Relaxed structures: MgZnSe2

In MgZnSe2, every Zn atom was replaced by Be, Cd or Hg. Each began in the structure of MgZnSe2, and the atoms and the lattice relaxed within its symmetry.

MgBeSe2 (P3m1), relaxed in PBEsol (VASP):
{"group": "P3m1", "cell": {"a": 3.879, "c": 6.547}, "sites": [["Be", "1c", "2/3", "1/3", 0.0089], ["Mg", "1b", "1/3", "2/3", 0.5122], ["Se", "1b", "1/3", "2/3", 0.9048], ["Se", "1c", "2/3", "1/3", 0.3462]]}

MgHgSe2 (P3m1), relaxed in PBEsol (VASP):
{"group": "P3m1", "cell": {"a": 4.292, "c": 6.919}, "sites": [["Hg", "1c", "2/3", "1/3", 0.0083], ["Mg", "1b", "1/3", "2/3", 0.4983], ["Se", "1b", "1/3", "2/3", 0.8728], ["Se", "1c", "2/3", "1/3", 0.3926]]}

MgCdSe2 (P3m1), held on the lattice of MgZnSe2, relaxed in PBEsol (VASP):
{"group": "P3m1", "cell": {"a": 4.085, "c": 6.712}, "sites": [["Cd", "1c", "2/3", "1/3", 0.0112], ["Mg", "1b", "1/3", "2/3", 0.5007], ["Se", "1b", "1/3", "2/3", 0.8697], ["Se", "1c", "2/3", "1/3", 0.3903]]}
